Relaxed structures: Sr2O5I

Films of Sr2O5I with (100) faces were cut to different thicknesses. Each has the bulk's composition, and bare surfaces. Indices refer to the conventional cell of the ordered crystal (C2). The in-plane lattice was held at the bulk's, and all atoms relaxed.

Sr2O5I (C2), relaxed in PBEsol (VASP):
{"group": "C2", "cell": {"a": 10.857, "b": 4.728, "c": 6.74, "beta": 123.3}, "sites": [["I", "2a", 0, 0.0206, 0], ["O", "2a", 0, 0.4128, 0], ["O", "4c", 0.0401, 0.9883, 0.3176], ["O", "4c", 0.2121, 0.9997, 0.1256], ["Sr", "4c", 0.2089, 0.9996, 0.744]]}

The (100) surface of Sr2O5I (C2), 4.5 Å film, relaxed in r2SCAN (VASP):
8
Lattice="4.8177 0 0 0 6.7552 0 0 0 16.8565" pbc="T T F"
O 2.018 4.675 6.68
Sr 4.539 5.588 7.027
O 1.223 2.066 7.787
I 1.903 3.763 8.428
O 3.775 3.763 8.428
O 1.223 5.461 9.069
Sr 4.539 1.939 9.83
O 2.018 2.851 10.176

The (100) surface of Sr2O5I (C2), 4.5 Å film, relaxed in PBEsol (VASP):
8
Lattice="4.7286 0 0 0 6.7394 0 0 0 16.8565" pbc="T T F"
O 1.983 4.671 6.664
Sr 4.444 5.588 7.026
O 1.181 2.045 7.8
I 1.866 3.754 8.428
O 3.763 3.754 8.428
O 1.181 5.464 9.057
Sr 4.444 1.92 9.831
O 1.983 2.838 10.193

The (100) surface of Sr2O5I (C2), 9.1 Å film, relaxed in r2SCAN (VASP):
16
Lattice="4.8177 0 0 0 6.7552 0 0 0 21.3916" pbc="T T F"
O 2.539 4.513 6.757
Sr 0.691 5.995 7.341
O 2.961 1.826 8.014
I 2.75 3.674 8.471
O 4.522 4.147 8.538
O 2.082 5.451 9.196
Sr 2.856 0.685 10.414
O 2.84 3.194 10.376
O 0.431 1.341 11.016
Sr 0.447 3.849 10.978
O 4.491 5.839 12.196
O 2.113 0.387 12.854
I 0.341 0.86 12.92
O 0.552 2.708 13.377
Sr 3.099 5.295 14.05
O 0.13 0.021 14.635

The (100) surface of Sr2O5I (C2), 9.1 Å film, relaxed in PBEsol (VASP):
16
Lattice="4.7286 0 0 0 6.7394 0 0 0 21.3916" pbc="T T F"
O 2.573 4.555 6.704
Sr 0.653 5.93 7.293
O 2.804 1.799 7.984
I 2.708 3.67 8.43
O 4.527 4.052 8.526
O 2.074 5.475 9.141
O 2.747 3.19 10.349
Sr 2.761 0.707 10.385
O 0.382 1.334 11.043
Sr 0.397 3.817 11.006
O 4.439 5.788 12.251
O 2.162 0.472 12.865
I 0.343 0.854 12.962
O 0.439 2.725 13.407
Sr 3.018 5.333 14.099
O 0.209 6.709 14.687

The (100) surface of Sr2O5I (C2), 13.6 Å film, relaxed in r2SCAN (VASP):
24
Lattice="4.8177 0 0 0 6.7552 0 0 0 25.9268" pbc="T T F"
O 2.384 4.498 6.747
Sr 0.614 6.076 7.418
O 2.683 1.87 7.993
I 2.679 3.713 8.454
O 4.475 4.089 8.494
O 2.125 5.492 9.14
O 2.681 3.212 10.314
Sr 2.65 0.725 10.495
O 0.255 1.18 10.978
Sr 0.296 3.747 11.092
O 0.227 5.604 12.597
I 0.232 0.771 12.963
O 2.079 0.771 12.963
O 0.227 2.694 13.33
Sr 0.296 4.551 14.835
O 0.255 0.363 14.949
Sr 2.65 0.818 15.431
O 2.681 5.086 15.613
O 2.125 2.806 16.787
O 4.475 4.209 17.433
I 2.679 4.585 17.473
O 2.683 6.428 17.934
Sr 0.614 2.222 18.508
O 2.384 3.8 19.179

The (100) surface of Sr2O5I (C2), 13.6 Å film, relaxed in PBEsol (VASP):
24
Lattice="4.7286 0 0 0 6.7394 0 0 0 25.9268" pbc="T T F"
O 2.482 4.551 6.674
Sr 0.535 5.92 7.278
O 2.668 1.82 7.971
I 2.608 3.691 8.411
O 4.434 4.043 8.532
O 2.024 5.51 9.085
O 2.596 3.205 10.32
Sr 2.59 0.746 10.37
O 0.23 1.171 11.017
Sr 0.254 3.757 11.061
O 0.161 5.599 12.615
I 0.301 0.77 12.963
O 2.159 0.77 12.963
O 0.161 2.679 13.312
O 0.23 0.368 14.91
Sr 0.254 4.522 14.866
Sr 2.59 0.793 15.557
O 2.596 5.074 15.607
O 2.024 2.768 16.842
O 4.434 4.236 17.395
I 2.608 4.588 17.516
O 2.668 6.459 17.956
Sr 0.535 2.358 18.649
O 2.482 3.727 19.253
